Crystal record: Ni2Rh2Al5Si3 (Fmm2)

Ni2Rh2Al5Si3 was built from PtAl2 (Fm-3m) by making a 1 + 1 superlattice of Pt and Ni (110) planes, then replacing 37.5% of the Al by Si in an ordered pattern, then replacing Pt by Rh.

We optimised the atoms and lattice with plane-wave r2SCAN in VASP, keeping the symmetry. For comparison we relaxed it with the machine-learned potential PET-OMat-S.

Computing times, on virtual CPUs of a shared Intel Xeon server
Method | k-points | One run
r2SCAN (VASP) | 6×6×6 | not given
r2SCAN (GPAW) | 6×6×6 | 5.9 min on 8 CPUs
rMS-RPBEl (VASP) | 6×6×6 | not given
PET-OMat-S | n/a | under 1 s on 1 CPU
One run is the wall time to compute the 12-atom cell from scratch, at fixed geometry with those k-points, plus any analysis of its bands, orbitals and charges, which differs between methods.

The properties listed below are for a state with no moment on Ni. The density of states is a broadened average over interpolated bands, and can be 20% or more from the value at the Fermi level itself.

The crystal is orthorhombic (Fmm2). Its primitive cell in POSCAR format:
Ni2Rh2Al5Si3
1.0
3.9663 0 -3.9047
3.9663 0 3.9047
0 -5.7553 3.9047
Al Si Ni Rh
5 3 2 2
Direct
0.147 0.353 0.794
0.6232 0.8768 0.7464
0.3669 0.6331 0.2337
0.8669 0.1331 0.2337
0.3785 0.1215 0.257
0.8569 0.6431 0.2138
0.6325 0.3675 0.7649
0.1325 0.8675 0.7649
0.9898 0.9975 0.9924
0.5025 0.5102 0.9924
0.2311 0.2689 0.5034
0.7723 0.7277 0.5034

Property | Method and value
Formation energy (eV/atom) | r2SCAN gives −0.595, PET-OMat-S gives −0.554
Volume per atom (Å³) | r2SCAN gives 14.86, PET-OMat-S gives 15.20
Bulk modulus (GPa) | PET-OMat-S gives 129
Density of states within 0.4 eV of E_F (states/eV per atom) | r2SCAN gives 0.37

It has no band gap in r2SCAN.

At 0 K, PET-OMat-S finds no imaginary vibration in a supercell of 48 atoms.